Y2CuIn (Fm-3m)

Y2CuIn was derived from Y2CuGa (Fm-3m) by replacing Ga by In.

We optimised the atoms and lattice with plane-wave r2SCAN in our DFT code, keeping the symmetry. For comparison we relaxed it with the hybrid HSE06 (our DFT code), PBEsol (VASP) and the machine-learned potential PET-OMat-S.

Computing times, on virtual CPUs of a shared AMD EPYC server
Method | k-points | One run
r2SCAN (our DFT code) | 9×9×9 | 26 s on 1 CPU
r2SCAN (GPAW) | 9×9×9 | not given
PBEsol (VASP) | 9×9×9 | not given
rSCAN (VASP) | 9×9×9 | not given
MS0 (VASP) | 9×9×9 | not given
HSE06 (our DFT code) | 7×7×7 | 30 s on 4 CPUs
HISS (our DFT code) | 7×7×7 | 31 s on 4 CPUs
PET-OMat-S | n/a | under 1 s on 1 CPU
One run is the wall time to compute the 4-atom cell from scratch, at fixed geometry with those k-points, plus any analysis of its bands, orbitals and charges, which differs between methods.

The Fermi velocity is from interpolated bands, which at times puts it 10 to 20% too low. HSE06 tends to make a metal's bands too wide and its moments too large, so a GGA is often nearer to measurement. The density of states is a broadened average over interpolated bands, and can be 20% or more from the value at the Fermi level itself.

The crystal is cubic (Fm-3m). Its primitive cell in POSCAR format:
Y2CuIn
1.0
0 3.64 3.64
3.64 0 3.64
3.64 3.64 0
Cu In Y
1 1 2
Direct
0 0 0
0.5 0.5 0.5
0.25 0.25 0.25
0.75 0.75 0.75

Formation energy (eV/atom): r2SCAN gives −0.408, HSE06 gives −0.439, PBEsol gives −0.347, PET-OMat-S gives −0.347
Volume per atom (Å³): r2SCAN gives 24.11, HSE06 gives 24.43, PBEsol gives 23.28, PET-OMat-S gives 24.25
Bulk modulus (GPa): HSE06 gives 65, PBEsol gives 70, PET-OMat-S gives 62
Density of states at E_F (states/eV per atom): r2SCAN gives 0.65, HSE06 gives 0.53, PBEsol gives 0.88
Shear modulus (GPa): HSE06 gives 36, PBEsol gives 30, PET-OMat-S gives 27
Debye temperature from elasticity (K): HSE06 gives 280, PBEsol gives 252, PET-OMat-S gives 240
Highest phonon at Γ (cm⁻¹): r2SCAN gives 153, HSE06 gives 152, PBEsol gives 154, PET-OMat-S gives 144
Mean Fermi velocity (10⁵ m/s): r2SCAN gives 3.1, HSE06 gives 3.4, PBEsol gives 2.2

It has no band gap in r2SCAN, and the states at the Fermi level are mainly Y d. It has none in HSE06 or HISS either.

At 0 K, r2SCAN finds no imaginary vibration at the zone centre, though PET-OMat-S finds a vibration that is very soft or unstable.